Relaxed structures: MgIn2Cl4

In MgIn2Cl4, every Mg atom was replaced by Ca, Cu or Zn. Each began in the structure of MgIn2Cl4, and the atoms and the lattice relaxed within its symmetry.

MgIn2Cl4 (C2/m), relaxed in r2SCAN+rVV10 (our DFT code):
{"group": "C2/m", "cell": {"a": 12.521, "b": 3.697, "c": 8.209, "beta": 106.61}, "sites": [["Cl", "4i", 0.02, 0, 0.3072], ["Cl", "4i", 0.1412, 0.5, 0.0357], ["In", "4i", 0.1585, 0.5, 0.6774], ["Mg", "2a", 0, 0, 0]]}

MgIn2Cl4 (C2/m), relaxed in rVV10 (our DFT code):
{"group": "C2/m", "cell": {"a": 12.527, "b": 3.783, "c": 8.263, "beta": 109.6}, "sites": [["Cl", "4i", 0.0284, 0, 0.3119], ["Cl", "4i", 0.1436, 0.5, 0.0425], ["In", "4i", 0.1602, 0.5, 0.6731], ["Mg", "2a", 0, 0, 0]]}

MgIn2Cl4 (C2/m), relaxed in optPBE-vdW (VASP):
{"group": "C2/m", "cell": {"a": 12.768, "b": 3.812, "c": 8.37, "beta": 108.93}, "sites": [["Cl", "4i", 0.0255, 0, 0.3073], ["Cl", "4i", 0.1407, 0.5, 0.0412], ["In", "4i", 0.1571, 0.5, 0.6798], ["Mg", "2a", 0, 0, 0]]}

MgIn2Cl4 (C2/m), relaxed in LDA (SIESTA):
{"group": "C2/m", "cell": {"a": 11.993, "b": 3.632, "c": 7.986, "beta": 108.76}, "sites": [["Cl", "4i", 0.0288, 0, 0.3178], ["Cl", "4i", 0.1477, 0.5, 0.0387], ["In", "4i", 0.1634, 0.5, 0.6667], ["Mg", "2a", 0, 0, 0]]}

CaIn2Cl4 (C2/m), relaxed in rVV10 (our DFT code) (doubtful: two programs disagree under rVV10):
{"group": "C2/m", "cell": {"a": 12.742, "b": 4.091, "c": 8.662, "beta": 115.3}, "sites": [["Ca", "2a", 0, 0, 0], ["Cl", "4i", 0.048, 0, 0.336], ["Cl", "4i", 0.1559, 0.5, 0.0533], ["In", "4i", 0.1487, 0.5, 0.675]]}

CuIn2Cl4 (C2/m), unstable to distortion according to a learned potential, relaxed in rVV10 (our DFT code):
{"group": "C2/m", "cell": {"a": 12.314, "b": 4.518, "c": 8.342, "beta": 130.16}, "sites": [["Cl", "4i", 0.0909, 0.5, 0.8721], ["Cl", "4i", 0.2092, 0, 0.3099], ["Cu", "2a", 0, 0, 0], ["In", "4i", 0.1543, 0, 0.7124]]}

ZnIn2Cl4 (C2/m), unstable to distortion according to a learned potential, relaxed in rVV10 (our DFT code):
{"group": "C2/m", "cell": {"a": 12.504, "b": 3.846, "c": 8.022, "beta": 109.11}, "sites": [["Cl", "4i", 0.0225, 0, 0.3054], ["Cl", "4i", 0.1459, 0.5, 0.0483], ["In", "4i", 0.1674, 0.5, 0.6774], ["Zn", "2a", 0, 0, 0]]}

ZnIn2Cl4 (C2/m), unstable to distortion according to a learned potential, relaxed in optPBE-vdW (VASP):
{"group": "C2/m", "cell": {"a": 12.745, "b": 3.904, "c": 8.111, "beta": 108.91}, "sites": [["Cl", "4i", 0.0206, 0, 0.3001], ["Cl", "4i", 0.1441, 0.5, 0.0487], ["In", "4i", 0.165, 0.5, 0.6863], ["Zn", "2a", 0, 0, 0]]}

ZnIn2Cl4 (C2/m), unstable to distortion according to a learned potential, relaxed in LDA (SIESTA):
{"group": "C2/m", "cell": {"a": 11.821, "b": 3.579, "c": 7.798, "beta": 107.29}, "sites": [["Cl", "4i", 0.0236, 0, 0.3125], ["Cl", "4i", 0.1459, 0.5, 0.0385], ["In", "4i", 0.1702, 0.5, 0.6636], ["Zn", "2a", 0, 0, 0]]}
